Monoclinic YSc4Ga2N7 from first principles

YSc4Ga2N7 was built from YSc4Al2N7 (Cm; itself made from ScN by substitution) by replacing Al by Ga.

VASP relaxed the cell in PBEsol, with PBE PAW potentials (N, Sc_sv, Ga_d, Y_sv), a 520 eV cutoff, Gaussian smearing of 0.02 eV. That geometry also served for PBE (GPAW). A copy was also relaxed with the machine-learned potential SevenNet-0 and r2SCAN (VASP).

Computing times, on virtual CPUs of a shared server
Method | k-points | One run
PBEsol (VASP) | 9×9×3 | not given
PBE (GPAW) | 9×9×3 | 14 min on 4 CPUs
r2SCAN (VASP) | 9×9×3 | not given
SevenNet-0 | n/a | under 1 s on 1 CPU
One run is the wall time to compute the 14-atom cell from scratch, at fixed geometry with those k-points, plus any analysis of its bands, orbitals and charges, which differs between methods.

Monoclinic, Cm (No. 8), with a = 10.651 Å, b = 3.206 Å, c = 9.347 Å, β = 94.9°
N 2a (0.8112, 0, 0.654), 2a (0.2107, 0, 0.374), 2a (0.6490, 0, 0.080), 2a (0.0828, 0, 0.767), 2a (0.5015, 0, 0.507), 2a (0.9280, 0, 0.224), 2a (0.3510, 0, 0.930)
Ga 2a (0.4233, 0, 0.703), 2a (0.1208, 0, 0.561)
Sc 2a (0.8495, 0, 0.436), 2a (0.2843, 0, 0.144), 2a (0.7195, 0, 0.841), 2a (0.5668, 0, 0.290)
Y 2a (0.0015, 0, 0.989)

Y has 6 N at 2.30 to 2.40 Å; Sc has 6 N at 2.07 to 2.42 Å.

Property | Method and value
Band gap (eV) | PBEsol gives 0.53, r2SCAN gives 1.05, PBE gives 0.62
Formation energy (eV/atom) | PBEsol gives −1.451, SevenNet-0 gives −1.360
Volume per atom (Å³) | PBEsol gives 11.36, SevenNet-0 gives 11.55, r2SCAN gives 11.66
Harmonic-mean electron mass (m_e) | PBEsol gives 0.417
Harmonic-mean hole mass (m_e) | PBEsol gives 0.66

In PBEsol the gap is indirect; the valence edge is mainly N p; the conduction edge is mainly Sc d and Y d.

At 0 K, SevenNet-0 finds it unstable, with imaginary vibration at the zone centre (down to 85i cm⁻¹).